Relaxed structures: La2CrFeO6

One point defect at a time was put into La2CrFeO6: O vacancy; La vacancy. The perfect cell has 30 atoms. Its lattice was held, and the atoms relaxed.

A neutral O vacancy in La2CrFeO6 (R-3), 30-atom cell, spin-polarized, relaxed in PBEsol (Quantum ESPRESSO):
29
Lattice="-4.7808 -2.7602 0 4.7808 -2.7602 0 0 0 13.1986" pbc="T T T"
Fe 0.002 -5.503 0.018
O -0.528 -3.871 1.05
La 1.604 -2.702 1.076
O -1.144 -1.175 1.131
O -3.168 -3.043 1.242
Cr -1.502 -2.723 2.247
O 0.182 -2.381 3.131
La -4.649 -2.73 3.261
O -1.875 -4.261 3.412
O -2.433 -1.56 3.514
Fe 1.665 -2.754 4.429
O 0.425 -4.066 5.445
La -1.588 -2.828 5.497
O 1.066 -1.247 5.519
Cr 4.734 -2.787 6.583
O -1.257 -4.381 7.537
O -0.683 -1.584 7.514
La 1.468 -2.772 7.761
O -3.392 -2.412 7.787
Fe -1.679 -2.776 8.76
O 2.69 -3.925 9.898
O 0.017 -3.112 9.858
La 4.755 -2.751 9.947
O 2.034 -1.244 9.902
Cr 1.591 -2.77 10.993
O 1.124 -4.323 12.053
La -1.584 -2.751 12.109
O 3.16 -2.397 12.059
O 0.524 -1.612 12.134

A neutral La vacancy in La2CrFeO6 (R-3), 30-atom cell, spin-polarized, relaxed in PBEsol (Quantum ESPRESSO):
29
Lattice="-4.7808 -2.7602 0 4.7808 -2.7602 0 0 0 13.1986" pbc="T T T"
La 1.578 -2.755 1.047
O -0.564 -3.953 1.151
O -3.17 -3.062 1.151
O -1.095 -1.25 1.151
Cr -1.61 -2.755 2.187
O -2.107 -4.253 3.295
La 4.765 -2.755 3.305
O -0.064 -2.437 3.295
O -2.658 -1.576 3.295
Fe 1.578 -2.755 4.434
O 0.477 -4.033 5.502
O 3.234 -3.069 5.502
La -1.61 -2.755 5.547
O 1.021 -1.163 5.502
Cr 4.765 -2.755 6.694
O -1.086 -4.283 7.59
O -3.195 -2.445 7.59
O -0.548 -1.537 7.59
La 1.578 -2.755 7.876
Fe -1.61 -2.755 8.891
O 2.495 -3.992 9.962
O 0.047 -2.931 9.962
O 2.19 -1.342 9.962
Cr 1.578 -2.755 10.941
La -1.61 -2.755 11.978
O 1.127 -4.194 12.197
O 3.049 -2.425 12.197
O 0.556 -1.646 12.197
Fe 4.765 -2.755 13.07
